Relaxed structures: Li2BaS2

In Li2BaS2, every Li atom was replaced by Na or K. Each began in the structure of Li2BaS2, and the atoms and the lattice relaxed within its symmetry.

Li2BaS2 (I4/mmm), relaxed in HSE06 (VASP):
{"group": "I4/mmm", "cell": {"a": 3.954, "c": 12.862}, "sites": [["Ba", "2a", 0, 0, 0], ["Li", "4d", 0, 0.5, 0.25], ["S", "4e", 0, 0, 0.3602]]}

Li2BaS2 (I4/mmm), relaxed in PBEsol (VASP):
{"group": "I4/mmm", "cell": {"a": 3.919, "c": 12.74}, "sites": [["Ba", "2a", 0, 0, 0], ["Li", "4d", 0, 0.5, 0.25], ["S", "4e", 0, 0, 0.3616]]}

Li2BaS2 (I4/mmm), relaxed in r2SCAN (VASP):
{"group": "I4/mmm", "cell": {"a": 3.966, "c": 12.894}, "sites": [["Ba", "2a", 0, 0, 0], ["Li", "4d", 0, 0.5, 0.25], ["S", "4e", 0, 0, 0.3597]]}

Li2BaS2 (I4/mmm), relaxed in BEEF-vdW (VASP):
{"group": "I4/mmm", "cell": {"a": 3.984, "c": 12.936}, "sites": [["Ba", "2a", 0, 0, 0], ["Li", "4d", 0, 0.5, 0.25], ["S", "4e", 0, 0, 0.3591]]}

Li2BaS2 (I4/mmm), relaxed in WC (Quantum ESPRESSO):
{"group": "I4/mmm", "cell": {"a": 3.932, "c": 12.773}, "sites": [["Ba", "2a", 0, 0, 0], ["Li", "4d", 0, 0.5, 0.25], ["S", "4e", 0, 0, 0.3615]]}

Li2BaS2 (I4/mmm), relaxed in r2SCAN0 (VASP):
{"group": "I4/mmm", "cell": {"a": 3.951, "c": 12.883}, "sites": [["Ba", "2a", 0, 0, 0], ["Li", "4d", 0, 0.5, 0.25], ["S", "4e", 0, 0, 0.3599]]}

Na2BaS2 (I4/mmm), unstable to distortion according to a learned potential, relaxed in PBEsol (VASP):
{"group": "I4/mmm", "cell": {"a": 4.131, "c": 14.064}, "sites": [["Ba", "2a", 0, 0, 0], ["Na", "4d", 0, 0.5, 0.25], ["S", "4e", 0, 0, 0.3773]]}

Na2BaS2 (I4/mmm), unstable to distortion according to a learned potential, relaxed in r2SCAN (VASP):
{"group": "I4/mmm", "cell": {"a": 4.174, "c": 14.167}, "sites": [["Ba", "2a", 0, 0, 0], ["Na", "4d", 0, 0.5, 0.25], ["S", "4e", 0, 0, 0.3745]]}

Na2BaS2 (I4/mmm), unstable to distortion according to a learned potential, relaxed in BEEF-vdW (VASP):
{"group": "I4/mmm", "cell": {"a": 4.22, "c": 14.32}, "sites": [["Ba", "2a", 0, 0, 0], ["Na", "4d", 0, 0.5, 0.25], ["S", "4e", 0, 0, 0.3748]]}

Na2BaS2 (I4/mmm), unstable to distortion according to a learned potential, relaxed in WC (Quantum ESPRESSO):
{"group": "I4/mmm", "cell": {"a": 4.141, "c": 14.097}, "sites": [["Ba", "2a", 0, 0, 0], ["Na", "4d", 0, 0.5, 0.25], ["S", "4e", 0, 0, 0.3773]]}

Na2BaS2 (I4/mmm), unstable to distortion according to a learned potential, relaxed in r2SCAN0 (VASP):
{"group": "I4/mmm", "cell": {"a": 4.159, "c": 14.153}, "sites": [["Ba", "2a", 0, 0, 0], ["Na", "4d", 0, 0.5, 0.25], ["S", "4e", 0, 0, 0.3746]]}

K2BaS2 (I4/mmm), unstable to distortion according to a learned potential, relaxed in PBEsol (VASP):
{"group": "I4/mmm", "cell": {"a": 4.328, "c": 15.359}, "sites": [["Ba", "2a", 0, 0, 0], ["K", "4d", 0, 0.5, 0.25], ["S", "4e", 0, 0, 0.3875]]}

K2BaS2 (I4/mmm), unstable to distortion according to a learned potential, relaxed in r2SCAN (VASP):
{"group": "I4/mmm", "cell": {"a": 4.376, "c": 15.615}, "sites": [["Ba", "2a", 0, 0, 0], ["K", "4d", 0, 0.5, 0.25], ["S", "4e", 0, 0, 0.3863]]}

K2BaS2 (I4/mmm), unstable to distortion according to a learned potential, relaxed in BEEF-vdW (VASP):
{"group": "I4/mmm", "cell": {"a": 4.463, "c": 15.749}, "sites": [["Ba", "2a", 0, 0, 0], ["K", "4d", 0, 0.5, 0.25], ["S", "4e", 0, 0, 0.3858]]}

K2BaS2 (I4/mmm), unstable to distortion according to a learned potential, relaxed in WC (Quantum ESPRESSO):
{"group": "I4/mmm", "cell": {"a": 4.323, "c": 15.337}, "sites": [["Ba", "2a", 0, 0, 0], ["K", "4d", 0, 0.5, 0.25], ["S", "4e", 0, 0, 0.3874]]}

K2BaS2 (I4/mmm), unstable to distortion according to a learned potential, relaxed in r2SCAN0 (VASP):
{"group": "I4/mmm", "cell": {"a": 4.361, "c": 15.596}, "sites": [["Ba", "2a", 0, 0, 0], ["K", "4d", 0, 0.5, 0.25], ["S", "4e", 0, 0, 0.3863]]}
